Relaxed structures: CoAl4

In CoAl4, every Co atom was replaced by Ni or Pt. Each began in the structure of CoAl4, and the atoms and the lattice relaxed within its symmetry.

CoAl4 (I4/mmm), relaxed in LDA (Quantum ESPRESSO):
{"group": "I4/mmm", "cell": {"a": 2.736, "c": 18.557}, "sites": [["Al", "4e", 0, 0, 0.1932], ["Al", "4e", 0, 0, 0.4212], ["Co", "2a", 0, 0, 0]]}

CoAl4 (I4/mmm), relaxed in MS1 (VASP):
{"group": "I4/mmm", "cell": {"a": 2.761, "c": 18.886}, "sites": [["Al", "4e", 0, 0, 0.1935], ["Al", "4e", 0, 0, 0.4212], ["Co", "2a", 0, 0, 0]]}

NiAl4 (I4/mmm), relaxed in MS1 (VASP):
{"group": "I4/mmm", "cell": {"a": 2.783, "c": 18.8}, "sites": [["Al", "4e", 0, 0, 0.1933], ["Al", "4e", 0, 0, 0.4195], ["Ni", "2a", 0, 0, 0]]}

PtAl4 (I4/mmm), relaxed in LDA (Quantum ESPRESSO):
{"group": "I4/mmm", "cell": {"a": 2.813, "c": 19.131}, "sites": [["Al", "4e", 0, 0, 0.196], ["Al", "4e", 0, 0, 0.4092], ["Pt", "2a", 0, 0, 0]]}

PtAl4 (I4/mmm), relaxed in r2SCAN (VASP):
{"group": "I4/mmm", "cell": {"a": 2.826, "c": 19.253}, "sites": [["Al", "4e", 0, 0, 0.1963], ["Al", "4e", 0, 0, 0.4085], ["Pt", "2a", 0, 0, 0]]}

PtAl4 (I4/mmm), relaxed in MS1 (VASP):
{"group": "I4/mmm", "cell": {"a": 2.841, "c": 19.279}, "sites": [["Al", "4e", 0, 0, 0.1956], ["Al", "4e", 0, 0, 0.4101], ["Pt", "2a", 0, 0, 0]]}

PtAl4 (I4/mmm), held on the lattice of CoAl4, relaxed in PBEsol (VASP):
{"group": "I4/mmm", "cell": {"a": 2.762, "c": 18.701}, "sites": [["Al", "4e", 0, 0, 0.197], ["Al", "4e", 0, 0, 0.4066], ["Pt", "2a", 0, 0, 0]]}

PtAl4 (I4/mmm), held on the lattice of CoAl4, relaxed in r2SCAN (VASP):
{"group": "I4/mmm", "cell": {"a": 2.752, "c": 18.637}, "sites": [["Al", "4e", 0, 0, 0.1973], ["Al", "4e", 0, 0, 0.4058], ["Pt", "2a", 0, 0, 0]]}

PtAl4 (I4/mmm), held on the lattice of CoAl4, relaxed in MS1 (VASP):
{"group": "I4/mmm", "cell": {"a": 2.762, "c": 18.884}, "sites": [["Al", "4e", 0, 0, 0.1966], ["Al", "4e", 0, 0, 0.4073], ["Pt", "2a", 0, 0, 0]]}
